Relaxed structures: MgZn3O4

In MgZn3O4, one Mg atom in 4 was replaced by Li, Cu or La. All runs used one cell of 32 atoms, in which the atoms and the lattice relaxed.

MgZn3O4 (P3m1), relaxed in LDA (CP2K):
{"group": "P3m1", "cell": {"a": 3.223, "c": 10.293}, "sites": [["Mg", "1a", 0, 0, 0.2526], ["O", "1a", 0, 0, 0.0602], ["O", "1a", 0, 0, 0.559], ["O", "1b", "1/3", "2/3", 0.3093], ["O", "1b", "1/3", "2/3", 0.809], ["Zn", "1a", 0, 0, 0.75], ["Zn", "1b", "1/3", "2/3", 0.4996], ["Zn", "1b", "1/3", "2/3", 0.9996]]}

Li substituting for Mg in MgZn3O4 (P3m1), 1 in 4, relaxed in r2SCAN (VASP):
{"group": "P3m1", "cell": {"a": 6.469, "c": 10.365}, "sites": [["Li", "1a", 0, 0, 0.7484], ["Mg", "3d", 0.5004, 0.0008, 0.7465], ["O", "1a", 0, 0, 0.4375], ["O", "1a", 0, 0, 0.9428], ["O", "1b", "1/3", "2/3", 0.1904], ["O", "1b", "1/3", "2/3", 0.6919], ["O", "3d", 0.0005, 0.5002, 0.9394], ["O", "3d", 0.3342, 0.1671, 0.1887], ["O", "3d", 0.3362, 0.1681, 0.6925], ["O", "3d", 0.5004, 0.0007, 0.4401], ["Zn", "1a", 0, 0, 0.2484], ["Zn", "1b", "1/3", "2/3", 0.5029], ["Zn", "1b", "1/3", "2/3", 0.9988], ["Zn", "3d", 0.3297, 0.1649, 0.5076], ["Zn", "3d", 0.3305, 0.1652, 0.9953], ["Zn", "3d", 0.5006, 0.0012, 0.2504]]}

Li substituting for Mg in MgZn3O4 (P3m1), 1 in 4, relaxed in PBEsol (VASP):
{"group": "P3m1", "cell": {"a": 6.464, "c": 10.38}, "sites": [["Li", "1a", 0, 0, 0.7472], ["Mg", "3d", 0.5003, 0.0007, 0.7463], ["O", "1a", 0, 0, 0.4373], ["O", "1a", 0, 0, 0.9422], ["O", "1b", "1/3", "2/3", 0.1906], ["O", "1b", "1/3", "2/3", 0.6907], ["O", "3d", 0.0005, 0.5003, 0.9396], ["O", "3d", 0.3342, 0.1671, 0.1885], ["O", "3d", 0.3349, 0.1674, 0.6921], ["O", "3d", 0.5005, 0.001, 0.4401], ["Zn", "1a", 0, 0, 0.2484], ["Zn", "1b", "1/3", "2/3", 0.5025], ["Zn", "1b", "1/3", "2/3", 0.9995], ["Zn", "3d", 0.3298, 0.1649, 0.508], ["Zn", "3d", 0.3301, 0.165, 0.9956], ["Zn", "3d", 0.5007, 0.0014, 0.2509]]}

La substituting for Mg in MgZn3O4 (P3m1), 1 in 4, relaxed in r2SCAN (VASP):
{"group": "P3m1", "cell": {"a": 6.645, "c": 10.445}, "sites": [["La", "1a", 0, 0, 0.7523], ["Mg", "3d", 0.5009, 0.0018, 0.7443], ["O", "1a", 0, 0, 0.4498], ["O", "1a", 0, 0, 0.9713], ["O", "1b", "1/3", "2/3", 0.1872], ["O", "1b", "1/3", "2/3", 0.6945], ["O", "3d", 0.0055, 0.5027, 0.4412], ["O", "3d", 0.3357, 0.1679, 0.1997], ["O", "3d", 0.3644, 0.1822, 0.6809], ["O", "3d", 0.5012, 0.0024, 0.935], ["Zn", "1a", 0, 0, 0.2496], ["Zn", "1b", "1/3", "2/3", 0.4991], ["Zn", "1b", "1/3", "2/3", 0.9962], ["Zn", "3d", 0.0061, 0.503, 0.2495], ["Zn", "3d", 0.3409, 0.1705, 0.486], ["Zn", "3d", 0.3465, 0.1732, 0.0108]]}

La substituting for Mg in MgZn3O4 (P3m1), 1 in 4, relaxed in PBEsol (VASP):
{"group": "P3m1", "cell": {"a": 6.636, "c": 10.441}, "sites": [["La", "1a", 0, 0, 0.7527], ["Mg", "3d", 0.5006, 0.0013, 0.7446], ["O", "1a", 0, 0, 0.4492], ["O", "1a", 0, 0, 0.9705], ["O", "1b", "1/3", "2/3", 0.1872], ["O", "1b", "1/3", "2/3", 0.6938], ["O", "3d", 0.0051, 0.5026, 0.4409], ["O", "3d", 0.3354, 0.1677, 0.1994], ["O", "3d", 0.3628, 0.1814, 0.6809], ["O", "3d", 0.5011, 0.0022, 0.9359], ["Zn", "1a", 0, 0, 0.25], ["Zn", "1b", "1/3", "2/3", 0.499], ["Zn", "1b", "1/3", "2/3", 0.9965], ["Zn", "3d", 0.0058, 0.5029, 0.249], ["Zn", "3d", 0.3403, 0.1701, 0.4866], ["Zn", "3d", 0.3464, 0.1732, 0.0106]]}

La substituting for Mg in MgZn3O4 (P3m1), 1 in 4, relaxed in LDA (CP2K):
{"group": "P3m1", "cell": {"a": 6.583, "c": 10.362}, "sites": [["La", "1a", 0, 0, 0.7553], ["Mg", "3d", 0.5003, 0.0006, 0.7445], ["O", "1a", 0, 0, 0.4469], ["O", "1a", 0, 0, 0.9745], ["O", "1b", "1/3", "2/3", 0.1879], ["O", "1b", "1/3", "2/3", 0.692], ["O", "3d", 0.0051, 0.5025, 0.4403], ["O", "3d", 0.3359, 0.1679, 0.1999], ["O", "3d", 0.3622, 0.1811, 0.679], ["O", "3d", 0.501, 0.0019, 0.9373], ["Zn", "1a", 0, 0, 0.249], ["Zn", "1b", "1/3", "2/3", 0.4982], ["Zn", "1b", "1/3", "2/3", 0.9975], ["Zn", "3d", 0.0058, 0.5029, 0.249], ["Zn", "3d", 0.3396, 0.1698, 0.4858], ["Zn", "3d", 0.347, 0.1735, 0.0113]]}
